Monoclinic CaMgOS from first principles

This crystal was built from SrMgOS (R3m; itself made from MgS by substitution) by replacing Sr by Ca, then rearranging the O and S atoms into a pattern of space group Cm.

How was it computed?
VASP relaxed the cell in PBEsol, with PBE PAW potentials (O, Mg, S, Ca_sv), a 520 eV cutoff, Gaussian smearing of 0.02 eV. That geometry also served for the hybrid HSE06@PBE (GPAW).

Computing times, on virtual CPUs of a shared server
Method | k-points | One run
PBEsol (VASP) | 4×4×4 | not given
r2SCAN (VASP) | 4×4×4 | not given
HSE06@PBE (GPAW) | 2×2×2 | 5.5 min on 4 CPUs
One run is the wall time to compute the 16-atom cell from scratch, at fixed geometry with those k-points, plus any analysis of its bands, orbitals and charges, which differs between methods.

An atom moved by 1.0 Å as the cell relaxed, so its bonds may not be those that it was built with. The cell's proportions changed by 40% as it relaxed. The formation energy's elemental references include the S8 molecule.

Where are the atoms?
data_CaMgOS
_symmetry_space_group_name_H-M 'Cm'
_symmetry_Int_Tables_number 8
_cell_length_a 12.156
_cell_length_b 7.519
_cell_length_c 8.806
_cell_angle_alpha 90
_cell_angle_beta 132.84
_cell_angle_gamma 90
loop_
_atom_site_label
_atom_site_fract_x
_atom_site_fract_y
_atom_site_fract_z
O1 0.335 0 0.7941
S1 0.0389 0.2574 0.3044
S2 0.7871 0 0.7807
Mg1 0.0236 0 0.1351
Mg2 0.3113 0.215 0.6433
Mg3 0.5277 0 0.0878
O2 0.7015 0 0.1141
O3 0.4634 0.2452 0.6294
S3 0.2019 0 0.1165
Ca1 0.199 0.2762 0.9418
Ca2 0.9258 0 0.4516
Ca3 0.4719 0 0.4825

What is known of its stability?
At 0 K, the machine-learned potential MACE-MPA-0+D3(BJ) finds no imaginary vibration at the zone centre.

What does the calculation predict?
Method | Band gap (eV) | Formation energy (eV/atom) | Volume per atom (Å³)
PBEsol | 2.82 | −2.196 | 18.44
HSE06@PBE | 4.02 | n/a | n/a

In PBEsol the gap is direct in this ordered cell; the valence edge is mainly S p. Local-orbital BLYP in the program SIESTA disagrees on the volume per atom, giving 20.00 Å³.